Relaxed structures: TaSn2S4Se2

One point defect at a time was put into TaSn2S4Se2: Se vacancy (next to 1 Sn and 2 Ta); Sn vacancy (next to 3 S and 3 Se). The perfect cell has 36 atoms. Its lattice was held, and the atoms relaxed.

TaSn2S4Se2 (P1), relaxed in r2SCAN+D3(BJ):
36
Lattice="-0.0594 -7.1978 5.9939 0.0594 -7.1978 -5.9939 9.815 1.7994 -0.0964" pbc="T T T"
S 5.587 -5.399 -4.664
Se 8.652 -7.197 -4.568
S 2.252 -7.197 -4.506
Se 7.565 -8.998 -1.641
Se 7.565 -5.399 -1.641
Se 7.565 -1.8 -1.641
S 1.147 -8.997 -1.478
S 1.147 -5.398 -1.478
S 1.147 -1.799 -1.478
S 4.45 -10.797 -1.42
S 4.45 -7.199 -1.42
S 4.45 -3.6 -1.42
Ta 6.479 -10.796 -0.1
Ta 6.479 -7.197 -0.1
Ta 6.479 -3.598 -0.1
Ta 6.479 0.001 -0.1
Sn 3.249 -12.596 0.034
Sn 0.057 -10.796 -0.024
Sn 3.249 -8.997 0.034
Sn 0.057 -7.197 -0.024
Sn 3.249 -5.398 0.034
Sn 0.057 -3.599 -0.024
Sn 3.249 -1.799 0.034
S 5.528 -8.998 1.33
S 5.528 -5.399 1.33
S 5.528 -1.8 1.33
Se 8.592 -10.796 1.426
Se 8.592 -7.197 1.426
Se 8.592 -3.598 1.426
S 2.193 -10.796 1.487
S 2.193 -7.197 1.487
S 2.193 -3.599 1.487
Se 7.505 -5.399 4.353
S 1.088 -5.398 4.516
S 4.391 -7.199 4.574
Sn -0.002 -7.197 5.97

TaSn2S4Se2 (P1), relaxed in rVV10:
36
Lattice="-0.0744 -7.368 5.927 0.0744 -7.368 -5.927 10.0637 1.842 -0.1175" pbc="T T T"
Sn 0.139 -7.368 -5.906
S 5.814 -5.526 -4.646
Se 8.843 -7.368 -4.5
S 2.313 -7.368 -4.358
Se 7.765 -9.211 -1.708
Se 7.765 -5.527 -1.708
Se 7.765 -1.843 -1.708
S 4.581 -11.053 -1.464
S 1.166 -9.21 -1.474
S 4.581 -7.369 -1.464
S 1.166 -5.526 -1.474
S 4.581 -3.685 -1.464
S 1.166 -1.842 -1.474
Ta 6.612 -11.052 -0.207
Ta 6.612 -7.368 -0.207
Ta 6.612 -3.684 -0.207
Ta 6.612 0 -0.207
Sn 0.064 -11.052 0.021
Sn 0.064 -7.368 0.021
Sn 0.064 -3.684 0.021
Sn 3.321 -12.894 0.085
Sn 3.321 -9.21 0.085
Sn 3.321 -5.526 0.085
Sn 3.321 -1.842 0.085
S 5.739 -9.21 1.281
S 5.739 -5.526 1.281
S 5.739 -1.842 1.281
Se 8.769 -11.051 1.427
Se 8.769 -7.368 1.427
Se 8.769 -3.684 1.427
S 2.238 -11.052 1.569
S 2.238 -7.368 1.569
S 2.238 -3.684 1.569
Se 7.69 -5.527 4.219
S 4.507 -7.369 4.463
S 1.091 -5.526 4.453

A neutral Se vacancy (next to 1 Sn and 2 Ta) in TaSn2S4Se2 (P1), 36-atom cell, relaxed in r2SCAN+D3(BJ):
35
Lattice="-0.0594 -7.1978 5.9939 0.0594 -7.1978 -5.9939 9.815 1.7994 -0.0964" pbc="T T T"
Se 8.7 -7.174 -4.556
S 2.26 -7.21 -4.547
S 5.48 -5.402 -4.502
S 1.133 -8.962 -1.559
S 1.177 -5.441 -1.552
S 1.166 -1.776 -1.586
Se 7.461 -9.005 -1.549
Se 7.494 -1.79 -1.546
S 4.448 -10.851 -1.4
S 4.563 -7.294 -1.428
S 4.594 -3.505 -1.447
Sn 0.024 -10.832 -0.12
Sn 3.214 -9.057 -0.077
Sn 3.353 -5.373 -0.084
Sn 0.078 -3.576 -0.123
Sn 3.216 -1.76 -0.09
Sn 3.224 -12.601 0.009
Ta 6.496 -10.991 0.02
Sn 0.221 -7.182 0.023
Ta 6.509 0.19 0.02
Ta 6.326 -7.617 0.206
Ta 6.351 -3.174 0.2
S 5.681 -5.395 1.106
Se 8.564 -7.196 1.313
Se 8.585 -3.586 1.33
S 2.153 -10.8 1.434
Se 8.62 -10.826 1.445
S 2.243 -3.565 1.381
S 5.382 -9.21 1.537
S 2.259 -7.224 1.45
S 5.406 -1.591 1.534
Se 7.512 -5.396 4.34
S 1.109 -5.41 4.446
S 4.403 -7.151 4.598
Sn 0.005 -7.194 5.935

A neutral Se vacancy (next to 1 Sn and 2 Ta) in TaSn2S4Se2 (P1), 36-atom cell, relaxed in rVV10:
35
Lattice="-0.0744 -7.368 5.927 0.0744 -7.368 -5.927 10.0637 1.842 -0.1175" pbc="T T T"
S 2.357 -7.363 -4.5
Se 8.9 -7.345 -4.449
S 5.64 -5.534 -4.405
S 1.195 -1.85 -1.663
S 1.162 -9.166 -1.628
Se 7.607 -9.24 -1.557
S 1.208 -5.566 -1.596
S 4.726 -7.453 -1.454
S 4.755 -3.595 -1.475
Se 7.653 -1.81 -1.55
S 4.618 -11.104 -1.419
Sn 3.28 -12.899 -0.078
Sn 0.024 -11.08 -0.144
Sn 3.281 -9.278 -0.115
Sn 3.44 -5.498 -0.072
Sn 0.088 -3.671 -0.121
Sn 3.276 -1.795 -0.143
Sn 0.235 -7.349 -0.002
Ta 6.664 -11.244 0.097
Ta 6.68 0.178 0.093
Ta 6.476 -7.788 0.202
Ta 6.5 -3.257 0.194
S 5.865 -5.521 1.11
Se 8.759 -7.353 1.312
Se 8.778 -3.687 1.34
S 2.229 -11.081 1.432
S 2.317 -3.616 1.406
Se 8.812 -11.08 1.476
S 2.313 -7.415 1.469
S 5.533 -9.407 1.557
S 5.555 -1.652 1.552
S 1.126 -5.514 4.28
Se 7.593 -5.526 4.286
S 4.552 -7.327 4.507
Sn -0.018 -7.365 5.812

A neutral Sn vacancy (next to 3 S and 3 Se) in TaSn2S4Se2 (P1), 36-atom cell, relaxed in r2SCAN+D3(BJ):
35
Lattice="-0.0594 -7.1978 5.9939 0.0594 -7.1978 -5.9939 9.815 1.7994 -0.0964" pbc="T T T"
Se 8.749 -7.131 -4.567
S 2.552 -7.182 -4.525
S 5.715 -5.441 -4.547
Se 7.578 -5.422 -1.654
S 1.047 -1.864 -1.67
Se 7.495 -9.071 -1.593
Se 7.449 -1.845 -1.58
S 1.003 -5.444 -1.501
S 1.104 -8.975 -1.394
S 4.424 -7.194 -1.409
S 4.452 -3.605 -1.413
S 4.418 -10.841 -1.339
Sn 3.023 -12.684 -0.22
Ta 6.531 -7.06 -0.212
Sn 3.119 -5.356 -0.181
Sn 2.971 -1.682 -0.22
Sn 0.013 -3.45 -0.1
Sn 0.076 -10.943 -0.034
Ta 6.654 0.177 0.028
Sn 3.264 -9.097 0.057
Sn 0.098 -7.235 0.116
Ta 6.371 -3.453 0.135
Ta 6.588 -10.805 0.152
S 5.49 -8.996 1.344
S 2.261 -3.56 1.347
Se 8.649 -7.312 1.423
S 5.7 -5.433 1.362
Se 8.705 -3.55 1.4
S 2.212 -10.899 1.463
Se 8.613 -10.823 1.488
S 2.327 -7.139 1.454
S 5.623 -1.813 1.467
S 0.969 -5.36 4.392
Se 7.324 -5.394 4.379
S 4.41 -7.251 4.589

A neutral Sn vacancy (next to 3 S and 3 Se) in TaSn2S4Se2 (P1), 36-atom cell, relaxed in rVV10:
35
Lattice="-0.0744 -7.368 5.927 0.0744 -7.368 -5.927 10.0637 1.842 -0.1175" pbc="T T T"
Se 8.966 -7.29 -4.509
S 5.896 -5.595 -4.46
S 2.628 -7.339 -4.446
Se 7.785 -5.565 -1.694
Se 7.656 -9.299 -1.598
S 1.015 -5.587 -1.558
Se 7.604 -1.892 -1.605
S 4.559 -11.107 -1.363
S 1.151 -9.164 -1.417
S 4.584 -7.357 -1.397
S 4.602 -3.707 -1.429
Sn 3.078 -12.982 -0.25
Sn 10.06 -1.663 -0.267
Ta 6.718 -7.21 -0.246
Sn 3.151 -5.469 -0.229
Sn 3.047 -1.717 -0.228
Sn 0.07 -11.197 -0.076
Ta 6.809 0.189 -0.014
Sn 3.348 -9.321 0.07
Ta 6.686 -11.069 0.194
Sn 0.105 -7.405 0.162
Ta 6.515 -3.549 0.163
S 2.31 -3.63 1.347
S 5.626 -9.242 1.383
Se 8.856 -7.511 1.441
S 5.94 -5.567 1.384
Se 8.914 -3.588 1.398
S 2.258 -11.178 1.471
Se 8.812 -11.088 1.461
S 2.4 -7.278 1.488
S 5.761 -1.877 1.488
S 1.017 -9.237 4.201
S 0.986 -5.49 4.255
Se 7.501 -5.526 4.283
S 4.534 -7.426 4.505
